Relaxed structures: In4SbP3

Biaxial strain was applied to In4SbP3 in the (001) plane. Positive strain is tensile. The atoms and the rest of the lattice relaxed, so that the only stress is the imposed one.

In4SbP3 (P-43m), +1.5% biaxial strain in the (001) plane, relaxed in r2SCAN (VASP):
{"group": "P-42m", "cell": {"a": 6.159, "c": 5.971}, "sites": [["In", "4n", 0.2616, 0.2616, 0.7618], ["P", "1b", 0.5, 0.5, 0.5], ["P", "2e", 0, 0.5, 0], ["Sb", "1c", 0, 0, 0.5]]}

In4SbP3 (P-43m), +1.5% biaxial strain in the (001) plane, relaxed in PBEsol (VASP):
{"group": "P-42m", "cell": {"a": 6.133, "c": 5.935}, "sites": [["In", "4n", 0.2619, 0.2619, 0.7621], ["P", "1b", 0.5, 0.5, 0.5], ["P", "2e", 0, 0.5, 0], ["Sb", "1c", 0, 0, 0.5]]}

In4SbP3 (P-43m), +3% biaxial strain in the (001) plane, relaxed in r2SCAN (VASP):
{"group": "P-42m", "cell": {"a": 6.25, "c": 5.87}, "sites": [["In", "4n", 0.2614, 0.2614, 0.7619], ["P", "1b", 0.5, 0.5, 0.5], ["P", "2e", 0, 0.5, 0], ["Sb", "1c", 0, 0, 0.5]]}

In4SbP3 (P-43m), +3% biaxial strain in the (001) plane, relaxed in PBEsol (VASP):
{"group": "P-42m", "cell": {"a": 6.223, "c": 5.832}, "sites": [["In", "4n", 0.2617, 0.2617, 0.7622], ["P", "1b", 0.5, 0.5, 0.5], ["P", "2e", 0, 0.5, 0], ["Sb", "1c", 0, 0, 0.5]]}

In4SbP3 (P-43m), +4.5% biaxial strain in the (001) plane, relaxed in r2SCAN (VASP):
{"group": "P-42m", "cell": {"a": 6.341, "c": 5.766}, "sites": [["In", "4n", 0.2614, 0.2614, 0.7621], ["P", "1b", 0.5, 0.5, 0.5], ["P", "2e", 0, 0.5, 0], ["Sb", "1c", 0, 0, 0.5]]}

In4SbP3 (P-43m), +4.5% biaxial strain in the (001) plane, relaxed in PBEsol (VASP):
{"group": "P-42m", "cell": {"a": 6.314, "c": 5.724}, "sites": [["In", "4n", 0.2615, 0.2615, 0.7623], ["P", "1b", 0.5, 0.5, 0.5], ["P", "2e", 0, 0.5, 0], ["Sb", "1c", 0, 0, 0.5]]}

In4SbP3 (P-43m), +4.5% biaxial strain in the (001) plane, other dimensions held, relaxed in r2SCAN (VASP):
{"group": "P-42m", "cell": {"a": 6.341, "c": 6.068}, "sites": [["In", "4n", 0.2612, 0.2612, 0.7614], ["P", "1b", 0.5, 0.5, 0.5], ["P", "2e", 0, 0.5, 0], ["Sb", "1c", 0, 0, 0.5]]}

In4SbP3 (P-43m), +4.5% biaxial strain in the (001) plane, other dimensions held, relaxed in PBEsol (VASP):
{"group": "P-42m", "cell": {"a": 6.314, "c": 6.042}, "sites": [["In", "4n", 0.2613, 0.2613, 0.7615], ["P", "1b", 0.5, 0.5, 0.5], ["P", "2e", 0, 0.5, 0], ["Sb", "1c", 0, 0, 0.5]]}
